Relaxed structures: Ta3GeSi5

The outermost plane of Si on both faces of a (001) film of Ta3GeSi5 was replaced by V, Ga or Pt. The film has 18 atoms in its cell. They relaxed, at the in-plane lattice that an earlier step gave it.

A (001) film of Ta3GeSi5, about 13 Å thick ({0001} on the underlying hexagonal axes), relaxed in PBEsol (GPAW):
18
Lattice="4.7964 -0.0001 0 -2.3922 4.1505 0 0 0 24.0357" pbc="T T F"
Si 3.545 0.728 6.431
Si -1.151 3.345 6.36
Ta 1.206 2.092 6.577
Ge 1.168 0.654 8.682
Ta -1.184 2.073 8.729
Si 1.271 3.487 8.691
Si -0.001 1.328 10.933
Si 2.403 2.813 10.907
Ta 0.023 4.138 10.927
Si 3.649 0.653 13.129
Ta 1.21 2.079 13.108
Si -1.234 3.467 13.102
Ta -1.182 2.069 15.307
Si 1.272 3.485 15.344
Ge 1.161 0.666 15.354
Ta 0.032 4.128 17.458
Si 2.417 2.685 17.604
Si -0.065 1.46 17.675

A (001) film of Ta3GeSi5, about 13 Å thick ({0001} on the underlying hexagonal axes), with Ga for the outermost Si, relaxed in PBEsol (GPAW):
18
Lattice="4.7964 -0.0001 0 -2.3922 4.1505 0 0 0 24.2949" pbc="T T F"
Ga -1.193 3.493 6.405
Ga 3.585 0.654 6.452
Ta 1.196 2.101 6.723
Ge 1.172 0.639 8.813
Ta -1.185 2.071 8.838
Si 1.265 3.49 8.83
Si -0.006 1.32 11.049
Si 2.399 2.808 11.022
Ta 0.018 4.13 11.068
Ta 1.201 2.079 13.227
Si -1.243 3.467 13.246
Si 3.642 0.651 13.273
Ge 1.15 0.676 15.482
Ta -1.184 2.07 15.457
Si 1.271 3.478 15.465
Ta 0.035 4.116 17.572
Ga 2.373 2.757 17.843
Ga 0.042 1.351 17.89

A (001) film of Ta3GeSi5, about 13 Å thick ({0001} on the underlying hexagonal axes), with Pt for the outermost Si, relaxed in PBEsol (GPAW):
18
Lattice="4.7964 -0.0001 0 -2.3922 4.1505 0 0 0 24.2949" pbc="T T F"
Pt 3.59 0.69 6.507
Pt -1.187 3.454 6.45
Ta 1.199 2.106 6.717
Ge 1.175 0.636 8.815
Ta -1.19 2.07 8.782
Si 1.249 3.504 8.825
Si 2.407 2.798 11.023
Si -0.018 1.33 11.053
Ta 0.019 4.129 11.068
Ta 1.2 2.08 13.227
Si -1.24 3.451 13.242
Si 3.638 0.663 13.272
Ge 1.149 0.681 15.48
Ta -1.187 2.066 15.513
Si 1.276 3.458 15.47
Ta 0.041 4.115 17.578
Pt 0.011 1.375 17.845
Pt 2.407 2.744 17.788
